Relaxed structures: WMoS2Se2

Biaxial strain was applied to WMoS2Se2 in the (0001) plane. Positive strain is tensile. The atoms and the rest of the lattice relaxed, so that the only stress is the imposed one.

WMoS2Se2 (P3m1), relaxed in PBE+D3(BJ) (VASP):
{"group": "P3m1", "cell": {"a": 3.214, "c": 24.839}, "sites": [["Mo", "1a", 0, 0, 0.1255], ["Mo", "1b", "1/3", "2/3", 0.8752], ["S", "1a", 0, 0, 0.8131], ["S", "1a", 0, 0, 0.9374], ["S", "1b", "1/3", "2/3", 0.1871], ["S", "1b", "1/3", "2/3", 0.5626], ["Se", "1a", 0, 0, 0.3057], ["Se", "1a", 0, 0, 0.4435], ["Se", "1b", "1/3", "2/3", 0.0566], ["Se", "1b", "1/3", "2/3", 0.694], ["W", "1a", 0, 0, 0.6247], ["W", "1b", "1/3", "2/3", 0.3746]]}

WMoS2Se2 (P3m1), -1.2% biaxial strain in the (0001) plane, relaxed in PBE+D3(BJ) (VASP):
{"group": "P3m1", "cell": {"a": 3.176, "c": 24.944}, "sites": [["Mo", "1a", 0, 0, 0.1254], ["Mo", "1b", "1/3", "2/3", 0.8752], ["S", "1a", 0, 0, 0.8128], ["S", "1a", 0, 0, 0.9376], ["S", "1b", "1/3", "2/3", 0.1873], ["S", "1b", "1/3", "2/3", 0.5624], ["Se", "1a", 0, 0, 0.3054], ["Se", "1a", 0, 0, 0.4438], ["Se", "1b", "1/3", "2/3", 0.0563], ["Se", "1b", "1/3", "2/3", 0.6943], ["W", "1a", 0, 0, 0.6247], ["W", "1b", "1/3", "2/3", 0.3746]]}

WMoS2Se2 (P3m1), -2.4% biaxial strain in the (0001) plane, relaxed in PBE+D3(BJ) (VASP):
{"group": "P3m1", "cell": {"a": 3.137, "c": 25.055}, "sites": [["Mo", "1a", 0, 0, 0.1254], ["Mo", "1b", "1/3", "2/3", 0.8752], ["S", "1a", 0, 0, 0.8126], ["S", "1a", 0, 0, 0.9378], ["S", "1b", "1/3", "2/3", 0.1876], ["S", "1b", "1/3", "2/3", 0.5621], ["Se", "1a", 0, 0, 0.3051], ["Se", "1a", 0, 0, 0.4442], ["Se", "1b", "1/3", "2/3", 0.056], ["Se", "1b", "1/3", "2/3", 0.6947], ["W", "1a", 0, 0, 0.6248], ["W", "1b", "1/3", "2/3", 0.3746]]}

WMoS2Se2 (P3m1), -3.6% biaxial strain in the (0001) plane, relaxed in PBE+D3(BJ) (VASP):
{"group": "P3m1", "cell": {"a": 3.099, "c": 25.17}, "sites": [["Mo", "1a", 0, 0, 0.1254], ["Mo", "1b", "1/3", "2/3", 0.8752], ["S", "1a", 0, 0, 0.8123], ["S", "1a", 0, 0, 0.9381], ["S", "1b", "1/3", "2/3", 0.1879], ["S", "1b", "1/3", "2/3", 0.5618], ["Se", "1a", 0, 0, 0.3047], ["Se", "1a", 0, 0, 0.4445], ["Se", "1b", "1/3", "2/3", 0.0557], ["Se", "1b", "1/3", "2/3", 0.695], ["W", "1a", 0, 0, 0.6248], ["W", "1b", "1/3", "2/3", 0.3746]]}

WMoS2Se2 (P3m1), -3.6% biaxial strain in the (0001) plane, other dimensions held, relaxed in PBE+D3(BJ) (VASP):
{"group": "P3m1", "cell": {"a": 3.099, "c": 24.836}, "sites": [["Mo", "1a", 0, 0, 0.1254], ["Mo", "1b", "1/3", "2/3", 0.8752], ["S", "1a", 0, 0, 0.8116], ["S", "1a", 0, 0, 0.9389], ["S", "1b", "1/3", "2/3", 0.1885], ["S", "1b", "1/3", "2/3", 0.5611], ["Se", "1a", 0, 0, 0.3039], ["Se", "1a", 0, 0, 0.4453], ["Se", "1b", "1/3", "2/3", 0.0548], ["Se", "1b", "1/3", "2/3", 0.6959], ["W", "1a", 0, 0, 0.6249], ["W", "1b", "1/3", "2/3", 0.3746]]}
